Relaxed structures: Y8Sb3Te4S

In Y8Sb3Te4S, one Sb atom in 6 was replaced by Si or W. All runs used one cell of 32 atoms, in which the atoms and the lattice relaxed.

Y8Sb3Te4S (R-3m), relaxed in HSE06:
{"group": "R-3m", "cell": {"a": 8.584, "c": 21.244}, "sites": [["S", "3b", 0, 0, 0.5], ["Sb", "9d", 0, 0.5, 0.5], ["Te", "3a", 0, 0, 0], ["Te", "9e", 0, 0.5, 0], ["Y", "6c", 0, 0, 0.2463], ["Y", "18h", 0.0194, 0.5097, 0.2421]]}

Si substituting for Sb in Y8Sb3Te4S (R-3m), 1 in 6, relaxed in r2SCAN:
{"group": "C2/m", "cell": {"a": 14.897, "b": 8.563, "c": 15.05, "beta": 109.12}, "sites": [["S", "2b", 0, 0.5, 0], ["S", "2c", 0, 0, 0.5], ["Sb", "2a", 0, 0, 0], ["Sb", "4e", 0.25, 0.25, 0], ["Sb", "4f", 0.25, 0.25, 0.5], ["Si", "2d", 0, 0.5, 0.5], ["Te", "4i", 0.2482, 0, 0.7441], ["Te", "4i", 0.2488, 0, 0.249], ["Te", "8j", 0.0001, 0.2494, 0.25], ["Y", "4i", 0.1191, 0.5, 0.3871], ["Y", "4i", 0.1198, 0.5, 0.8863], ["Y", "4i", 0.1213, 0, 0.3872], ["Y", "4i", 0.1277, 0, 0.8797], ["Y", "8j", 0.1121, 0.2566, 0.609], ["Y", "8j", 0.1175, 0.2642, 0.1143]]}

Si substituting for Sb in Y8Sb3Te4S (R-3m), 1 in 6, relaxed in PBEsol:
{"group": "C2/m", "cell": {"a": 14.702, "b": 8.438, "c": 14.821, "beta": 109.11}, "sites": [["S", "2b", 0, 0.5, 0], ["S", "2c", 0, 0, 0.5], ["Sb", "2a", 0, 0, 0], ["Sb", "4e", 0.25, 0.25, 0], ["Sb", "4f", 0.25, 0.25, 0.5], ["Si", "2d", 0, 0.5, 0.5], ["Te", "4i", 0.248, 0, 0.743], ["Te", "4i", 0.2486, 0, 0.2487], ["Te", "8j", 0.0002, 0.2493, 0.2502], ["Y", "4i", 0.1183, 0.5, 0.8857], ["Y", "4i", 0.1192, 0.5, 0.3857], ["Y", "4i", 0.12, 0, 0.3866], ["Y", "4i", 0.1275, 0, 0.8784], ["Y", "8j", 0.1124, 0.2542, 0.6099], ["Y", "8j", 0.117, 0.2664, 0.1147]]}

Si substituting for Sb in Y8Sb3Te4S (R-3m), 1 in 6, relaxed in HSE06:
{"group": "C2/m", "cell": {"a": 14.84, "b": 8.524, "c": 14.988, "beta": 109.09}, "sites": [["S", "2b", 0, 0.5, 0], ["S", "2c", 0, 0, 0.5], ["Sb", "2a", 0, 0, 0], ["Sb", "4e", 0.25, 0.25, 0], ["Sb", "4f", 0.25, 0.25, 0.5], ["Si", "2d", 0, 0.5, 0.5], ["Te", "4i", 0.2481, 0, 0.7437], ["Te", "4i", 0.2486, 0, 0.2487], ["Te", "8j", 0.0001, 0.2491, 0.2501], ["Y", "4i", 0.1189, 0.5, 0.8863], ["Y", "4i", 0.119, 0.5, 0.3869], ["Y", "4i", 0.1212, 0, 0.387], ["Y", "4i", 0.1277, 0, 0.8795], ["Y", "8j", 0.1122, 0.2564, 0.6092], ["Y", "8j", 0.117, 0.2654, 0.1142]]}

W substituting for Sb in Y8Sb3Te4S (R-3m), 1 in 6, relaxed in r2SCAN:
{"group": "C2/m", "cell": {"a": 14.914, "b": 8.602, "c": 15.145, "beta": 109.22}, "sites": [["S", "2b", 0, 0.5, 0], ["S", "2c", 0, 0, 0.5], ["Sb", "2a", 0, 0, 0], ["Sb", "4e", 0.25, 0.25, 0], ["Sb", "4f", 0.25, 0.25, 0.5], ["Te", "4i", 0.2473, 0, 0.2472], ["Te", "4i", 0.2489, 0, 0.746], ["Te", "8j", 0.0001, 0.2478, 0.7524], ["W", "2d", 0, 0.5, 0.5], ["Y", "4i", 0.114, 0.5, 0.3886], ["Y", "4i", 0.1208, 0.5, 0.887], ["Y", "4i", 0.1233, 0, 0.3854], ["Y", "4i", 0.1287, 0, 0.8808], ["Y", "8j", 0.1095, 0.2654, 0.6079], ["Y", "8j", 0.1189, 0.2632, 0.1145]]}

W substituting for Sb in Y8Sb3Te4S (R-3m), 1 in 6, relaxed in PBEsol:
{"group": "C2/m", "cell": {"a": 14.701, "b": 8.476, "c": 14.907, "beta": 109.23}, "sites": [["S", "2b", 0, 0.5, 0], ["S", "2c", 0, 0, 0.5], ["Sb", "2a", 0, 0, 0], ["Sb", "4e", 0.25, 0.25, 0], ["Sb", "4f", 0.25, 0.25, 0.5], ["Te", "4i", 0.2476, 0, 0.2471], ["Te", "4i", 0.2483, 0, 0.7441], ["Te", "8j", 0, 0.2481, 0.7518], ["W", "2d", 0, 0.5, 0.5], ["Y", "4i", 0.1152, 0.5, 0.387], ["Y", "4i", 0.1194, 0.5, 0.8863], ["Y", "4i", 0.1219, 0, 0.3849], ["Y", "4i", 0.1284, 0, 0.8798], ["Y", "8j", 0.1101, 0.2627, 0.6087], ["Y", "8j", 0.1181, 0.2654, 0.1146]]}

W substituting for Sb in Y8Sb3Te4S (R-3m), 1 in 6, relaxed in HSE06:
{"group": "C2/m", "cell": {"a": 14.854, "b": 8.569, "c": 15.096, "beta": 109.21}, "sites": [["S", "2b", 0, 0.5, 0], ["S", "2c", 0, 0, 0.5], ["Sb", "2a", 0, 0, 0], ["Sb", "4e", 0.25, 0.25, 0], ["Sb", "4f", 0.25, 0.25, 0.5], ["Te", "4i", 0.2471, 0, 0.2468], ["Te", "4i", 0.2487, 0, 0.7456], ["Te", "8j", 0.0001, 0.2476, 0.7526], ["W", "2d", 0, 0.5, 0.5], ["Y", "4i", 0.114, 0.5, 0.3881], ["Y", "4i", 0.1202, 0.5, 0.8875], ["Y", "4i", 0.1235, 0, 0.3851], ["Y", "4i", 0.1287, 0, 0.8808], ["Y", "8j", 0.1096, 0.2651, 0.6082], ["Y", "8j", 0.1186, 0.2638, 0.1143]]}
